Relaxed structures: Co2Si

In Co2Si, one Si atom in 8 was replaced by Li or Ni. All runs used one cell of 24 atoms, in which the atoms and the lattice relaxed.

Co2Si (Pnma), spin-polarized, relaxed in HSE06 (doubtful):
{"group": "Pnma", "cell": {"a": 4.96, "b": 3.82, "c": 7.075}, "sites": [["Co", "4c", 0.0195, 0.75, 0.2293], ["Co", "4c", 0.1855, 0.75, 0.5636], ["Si", "4c", 0.2214, 0.75, 0.8958]]}

Li substituting for Si in Co2Si (Pnma), 1 in 8, spin-polarized, relaxed in r2SCAN:
24
Lattice="-4.8563 3.7087 -0.0839 4.8563 3.7087 0.0839 -0.1228 3.7087 -7.0163" pbc="T T T"
Co -1.663 8.345 -6.653
Co 3.123 8.345 -6.527
Si 0.795 8.345 -6.301
Si 0.958 4.636 -6.224
Co -0.291 6.453 -5.448
Co 4.565 6.528 -5.364
Co -2.746 6.379 -5.12
Co 2.11 6.601 -5.036
Li -1.735 8.345 -4.368
Si -1.476 4.636 -4.292
Co 0.736 4.636 -3.936
Co 0.622 8.345 -3.937
Co -0.944 2.733 -3.041
Co -0.944 6.539 -3.041
Si 1.396 2.806 -2.755
Si 1.396 6.466 -2.755
Co -2.264 4.636 -2.041
Co 2.645 4.636 -1.865
Co -4.64 4.636 -1.605
Co 0.192 4.636 -1.561
Si -0.879 2.777 -0.685
Si -0.879 6.495 -0.685
Co -3.203 2.786 -0.52
Co 1.653 2.777 -0.436

Li substituting for Si in Co2Si (Pnma), 1 in 8, spin-polarized, relaxed in PBEsol:
24
Lattice="-4.7665 3.6692 0.0127 4.7665 3.6692 -0.0127 0.0184 3.6692 -6.9862" pbc="T T T"
Co -1.524 8.256 -6.545
Co 3.212 8.256 -6.536
Si 1 4.587 -6.226
Si 0.914 8.256 -6.224
Co 4.562 6.437 -5.454
Co -0.205 6.405 -5.442
Co -2.578 6.392 -5.066
Co 2.189 6.45 -5.078
Si -1.469 4.587 -4.195
Li -1.51 8.256 -4.198
Co 0.798 4.587 -3.961
Co 0.838 8.256 -3.927
Co -0.784 2.762 -3.014
Co -0.784 6.412 -3.014
Si 1.527 2.779 -2.819
Si 1.527 6.394 -2.819
Co -2.193 4.587 -1.93
Co 2.59 4.587 -1.916
Co 0.204 4.587 -1.551
Co -4.563 4.587 -1.533
Si -0.931 2.748 -0.727
Si -0.931 6.426 -0.727
Co -3.218 2.748 -0.46
Co 1.548 2.756 -0.473

Li substituting for Si in Co2Si (Pnma), 1 in 8, spin-polarized, relaxed in HSE06 (doubtful):
24
Lattice="-4.8872 3.8242 -0.2599 4.8872 3.8242 0.2599 -0.375 3.8242 -7.185" pbc="T T T"
Co -1.895 8.605 -6.71
Si 0.554 8.605 -6.563
Co 2.913 8.605 -6.562
Si 0.726 4.78 -6.31
Co -0.503 6.639 -5.54
Co -2.991 6.585 -5.417
Co 4.384 6.745 -5.28
Co 1.896 6.8 -5.157
Si -1.638 4.78 -4.543
Li 2.936 4.78 -4.15
Co 0.431 8.605 -4.126
Co 0.577 4.78 -3.974
Co -1.132 2.843 -3.073
Co -1.132 6.718 -3.073
Si 1.253 2.846 -2.802
Si 1.253 6.715 -2.802
Co -2.267 4.78 -2.092
Co -4.781 4.78 -1.929
Co 2.6 4.78 -1.723
Co 0.209 4.78 -1.616
Co -3.181 2.922 -0.727
Si -0.766 2.875 -0.661
Si -0.766 6.686 -0.661
Co 1.706 2.815 -0.467

Ni substituting for Si in Co2Si (Pnma), 1 in 8, spin-polarized, relaxed in r2SCAN:
24
Lattice="-4.8333 3.7188 -0.022 4.8333 3.7188 0.022 -0.032 3.7188 -7.0267" pbc="T T T"
Co -1.581 8.367 -6.634
Co 3.237 8.367 -6.561
Si 0.957 4.648 -6.281
Si 0.92 8.367 -6.319
Co 4.595 6.452 -5.401
Co -0.238 6.564 -5.423
Co -2.645 6.467 -5.104
Co 2.188 6.549 -5.082
Si -1.467 4.648 -4.257
Ni -1.53 8.367 -4.284
Co 0.814 4.648 -3.965
Co 0.791 8.367 -3.929
Co -0.844 2.804 -3.08
Co -0.844 6.493 -3.08
Si 1.464 2.805 -2.759
Si 1.464 6.492 -2.759
Co -2.242 4.648 -1.985
Co 2.61 4.648 -1.92
Co -4.642 4.648 -1.56
Co 0.182 4.648 -1.56
Si -0.953 2.781 -0.75
Si -0.953 6.515 -0.75
Co -3.251 2.796 -0.449
Co 1.582 2.783 -0.427

Ni substituting for Si in Co2Si (Pnma), 1 in 8, spin-polarized, relaxed in PBEsol:
24
Lattice="-4.7987 3.6874 -0.0139 4.7987 3.6874 0.0139 -0.0201 3.6874 -6.9832" pbc="T T T"
Co -1.579 8.297 -6.553
Co 3.211 8.297 -6.527
Si 0.909 8.297 -6.258
Si 0.947 4.609 -6.226
Co 4.574 6.425 -5.423
Co -0.224 6.481 -5.437
Co -2.612 6.415 -5.063
Co 2.187 6.491 -5.049
Si -1.46 4.609 -4.223
Ni -1.512 8.297 -4.228
Co 0.825 4.609 -3.945
Co 0.812 8.297 -3.91
Co -0.823 2.784 -3.035
Co -0.823 6.435 -3.035
Si 1.476 2.786 -2.764
Si 1.476 6.433 -2.764
Co -2.23 4.609 -1.969
Co 2.595 4.609 -1.924
Co -4.612 4.609 -1.535
Co 0.183 4.609 -1.543
Si -0.946 2.768 -0.742
Si -0.946 6.451 -0.742
Co -3.234 2.771 -0.459
Co 1.565 2.76 -0.445
